Relaxed structures: GeSiC2

In GeSiC2, every Ge atom was replaced by Ti, Sn, Hf or Ta. Each began in the structure of GeSiC2, and the atoms and the lattice relaxed within its symmetry.

GeSiC2 (Pmm2), unstable to distortion according to a learned potential, relaxed in r2SCAN (VASP):
{"group": "Pmm2", "cell": {"a": 2.567, "b": 3.397, "c": 5.34}, "sites": [["C", "1b", 0, 0.5, 0.306], ["C", "1d", 0.5, 0.5, 0.4613], ["Ge", "1a", 0, 0, 0.081], ["Si", "1c", 0.5, 0, 0.6517]]}

GeSiC2 (Pmm2), unstable to distortion according to a learned potential, relaxed in LDA (GPAW):
{"group": "Pmm2", "cell": {"a": 2.545, "b": 3.389, "c": 5.282}, "sites": [["C", "1b", 0, 0.5, 0.3072], ["C", "1d", 0.5, 0.5, 0.4598], ["Ge", "1a", 0, 0, 0.0829], ["Si", "1c", 0.5, 0, 0.6501]]}

GeSiC2 (Pmm2), unstable to distortion according to a learned potential, relaxed in TPSS (VASP):
{"group": "Pmm2", "cell": {"a": 2.57, "b": 3.462, "c": 5.301}, "sites": [["C", "1b", 0, 0.5, 0.3076], ["C", "1d", 0.5, 0.5, 0.4635], ["Ge", "1a", 0, 0, 0.0825], ["Si", "1c", 0.5, 0, 0.6464]]}

TiSiC2 (Pmm2), unstable to distortion according to a learned potential, relaxed in r2SCAN (VASP):
{"group": "Pmm2", "cell": {"a": 2.579, "b": 2.986, "c": 5.866}, "sites": [["C", "1b", 0, 0.5, 0.3188], ["C", "1d", 0.5, 0.5, 0.446], ["Si", "1c", 0.5, 0, 0.6786], ["Ti", "1a", 0, 0, 0.0566]]}

SnSiC2 (Pmm2), unstable to distortion according to a learned potential, relaxed in r2SCAN (VASP):
{"group": "Pmm2", "cell": {"a": 2.619, "b": 3.119, "c": 7.763}, "sites": [["C", "1b", 0, 0.5, 0.3415], ["C", "1d", 0.5, 0.5, 0.4393], ["Si", "1c", 0.5, 0, 0.5998], ["Sn", "1a", 0, 0, 0.1194]]}

SnSiC2 (Pmm2), unstable to distortion according to a learned potential, relaxed in PBEsol (VASP):
{"group": "Pmm2", "cell": {"a": 2.62, "b": 3.038, "c": 7.264}, "sites": [["C", "1b", 0, 0.5, 0.3448], ["C", "1d", 0.5, 0.5, 0.4421], ["Si", "1c", 0.5, 0, 0.6239], ["Sn", "1a", 0, 0, 0.0893]]}

HfSiC2 (Pmm2), unstable to distortion according to a learned potential, relaxed in r2SCAN (VASP):
{"group": "Pmm2", "cell": {"a": 2.652, "b": 3.077, "c": 6.084}, "sites": [["C", "1b", 0, 0.5, 0.3273], ["C", "1d", 0.5, 0.5, 0.451], ["Hf", "1a", 0, 0, 0.0545], ["Si", "1c", 0.5, 0, 0.6673]]}

TaSiC2 (Pmm2), unstable to distortion according to a learned potential, relaxed in r2SCAN (VASP):
{"group": "Pmm2", "cell": {"a": 2.586, "b": 2.895, "c": 6.187}, "sites": [["C", "1b", 0, 0.5, 0.3324], ["C", "1d", 0.5, 0.5, 0.4563], ["Si", "1c", 0.5, 0, 0.6712], ["Ta", "1a", 0, 0, 0.04]]}

TaSiC2 (Pmm2), unstable to distortion according to a learned potential, relaxed in LDA (GPAW):
{"group": "Pmm2", "cell": {"a": 2.56, "b": 2.86, "c": 6.123}, "sites": [["C", "1b", 0, 0.5, 0.3313], ["C", "1d", 0.5, 0.5, 0.4534], ["Si", "1c", 0.5, 0, 0.6728], ["Ta", "1a", 0, 0, 0.0425]]}

TaSiC2 (Pmm2), unstable to distortion according to a learned potential, relaxed in TPSS (VASP):
{"group": "Pmm2", "cell": {"a": 2.586, "b": 2.876, "c": 6.226}, "sites": [["C", "1b", 0, 0.5, 0.3333], ["C", "1d", 0.5, 0.5, 0.4564], ["Si", "1c", 0.5, 0, 0.6716], ["Ta", "1a", 0, 0, 0.0387]]}

TaSiC2 (Pmm2), held on the lattice of GeSiC2, relaxed in r2SCAN (VASP):
{"group": "Pmm2", "cell": {"a": 2.567, "b": 3.398, "c": 5.337}, "sites": [["C", "1b", 0, 0.5, 0.3083], ["C", "1d", 0.5, 0.5, 0.4581], ["Si", "1c", 0.5, 0, 0.6632], ["Ta", "1a", 0, 0, 0.0704]]}

TaSiC2 (Pmm2), held on the lattice of GeSiC2, relaxed in PBEsol (VASP):
{"group": "Pmm2", "cell": {"a": 2.562, "b": 3.421, "c": 5.277}, "sites": [["C", "1b", 0, 0.5, 0.3102], ["C", "1d", 0.5, 0.5, 0.458], ["Si", "1c", 0.5, 0, 0.6597], ["Ta", "1a", 0, 0, 0.0721]]}
